Y2AsPO8 (I-4m2)

This crystal was built from YAsO4 (I41/amd) by replacing 50% of the As by P in an ordered pattern.

Method
Structure relaxed by PBEsol in the program VASP. Also run on that structure: the hybrid HSE06@PBE (GPAW). Relaxed separately: the machine-learned potential MACE-MPA-0+D3(BJ).

Computing times, on virtual CPUs of a shared server
Method | k-points | One run
PBEsol (VASP) | 6×6×6 | not given
rSCAN (GPAW) | 6×6×6 | 9.8 min on 4 CPUs
HSE06@PBE (GPAW) | 3×3×3 | 2.4 min on 4 CPUs
MACE-MPA-0+D3(BJ) | n/a | under 1 s on 1 CPU
One run is the wall time to compute the 12-atom cell from scratch, at fixed geometry with those k-points, plus any analysis of its bands, orbitals and charges, which differs between methods.

The formation energy's elemental references include orthorhombic P.

Properties
Property | Method and value
Band gap (eV) | PBEsol gives 4.22, HSE06@PBE gives 6.31
Formation energy (eV/atom) | PBEsol gives −2.813, MACE-MPA-0+D3(BJ) gives −2.932
Volume per atom (Å³) | PBEsol gives 12.50, MACE-MPA-0+D3(BJ) gives 12.82
Mean static permittivity | PBEsol gives 9.8
Bulk modulus (GPa) | PBEsol gives 141, MACE-MPA-0+D3(BJ) gives 139
Harmonic-mean electron mass (m_e) | PBEsol gives 0.643

In PBEsol the gap is direct; the valence edge is mainly O p; the conduction edge is mainly O p, As s and O s.

Stability
At 0 K, PBEsol finds no imaginary vibration at the zone centre. Its PBEsol energy of mixing from YAsO4 and YPO4 in the I41/amd structure is +7 meV/atom.

Structure
The crystal is tetragonal (I-4m2). Its primitive cell in extended XYZ format, in Å:
12
Lattice="-3.4925 3.4925 3.0747 3.4925 -3.4925 3.0747 3.4925 3.4925 -3.0747" pbc="T T T"
O 0 1.287 1.962
O 2.28 0 0.564
O 4.705 0 0.564
O 3.492 2.206 -1.112
O 1.287 0 4.187
O 3.492 -1.212 2.511
O 3.492 1.212 2.511
O 2.206 3.492 1.112
P 3.492 0 1.537
As 0 0 3.075
Y 0 3.492 1.537
Y 0 0 0

Y has 8 O at 2.25 to 2.43 Å; As has 4 O at 1.70 Å; P has 4 O at 1.56 Å.